Crystal record: AuCd4 (Ccce)

AuCd4 was modelled from AuSn4 (Ccce) by replacing Sn by Cd.

Method
We optimised the atoms and lattice with plane-wave PBE in VASP, keeping the symmetry. For comparison we relaxed it with the machine-learned potential PET-MAD-S 1.6.

Computing times, on virtual CPUs of a shared server
Method | k-points | One run
PBE (VASP) | 6×6×5 | 4.6 min on 2 CPUs
r2SCAN (VASP) | 6×6×5 | 9.8 min on 6 CPUs
PET-MAD-S 1.6 | n/a | under 1 s on 1 CPU
One run is the wall time to compute the 10-atom cell from scratch, at fixed geometry with those k-points, plus any analysis of its bands, orbitals and charges, which differs between methods.

A machine-learned potential finds that this structure, once disturbed, distorts and gains at least 26 meV per atom. The density of states is a broadened average over interpolated bands, and can be 20% or more from the value at the Fermi level itself. In a related crystal, the density of states at E_F still moved on a denser k-mesh.

Structure
The crystal is orthorhombic (Ccce). Its primitive cell in extended XYZ format, in Å:
10
Lattice="2.9679 -6.3731 0 2.9679 6.3731 0 0 0 6.2682" pbc="T T T"
Cd 1.994 -1.79 5.121
Cd 3.942 1.79 5.121
Cd 4.962 -1.79 4.281
Cd 3.942 -1.79 1.147
Cd 4.962 1.79 1.987
Cd 1.994 1.79 1.147
Cd 0.974 -1.79 1.987
Cd 0.974 1.79 4.281
Au 0 0 0
Au 2.968 0 3.134

Properties
Property | PBE | PET-MAD-S 1.6
Formation energy (eV/atom) | −0.046 | −0.049
Volume per atom (Å³) | 23.71 | 22.61
Density of states at E_F (states/eV per atom) | 0.32 | n/a
Highest phonon at Γ (cm⁻¹) | n/a | 149

It has no band gap in PBE, and the states at the Fermi level are mainly Cd p and Cd s.

Stability
At 0 K, local-orbital revPBE+D3(BJ) in the program CP2K finds it unstable, with imaginary vibration at the zone centre (down to 26i cm⁻¹).